Relaxed structures: NiH

In NiH, every Ni atom was replaced by Li, V or Co. Each began in the structure of NiH, and the atoms and the lattice relaxed within its symmetry.

VH (Fm-3m), unstable to distortion according to a learned potential, relaxed in PBE (VASP):
{"group": "Fm-3m", "cell": {"a": 3.945}, "sites": [["H", "4b", 0, 0, 0.5], ["V", "4a", 0, 0, 0]]}

CoH (Fm-3m), spin-polarized, relaxed in PBE (VASP):
{"group": "Fm-3m", "cell": {"a": 3.7}, "sites": [["Co", "4a", 0, 0, 0], ["H", "4b", 0, 0, 0.5]]}

VH (Fm-3m), held on the lattice of NiH, relaxed in PBE (VASP):
{"group": "Fm-3m", "cell": {"a": 3.723}, "sites": [["H", "4b", 0, 0, 0.5], ["V", "4a", 0, 0, 0]]}
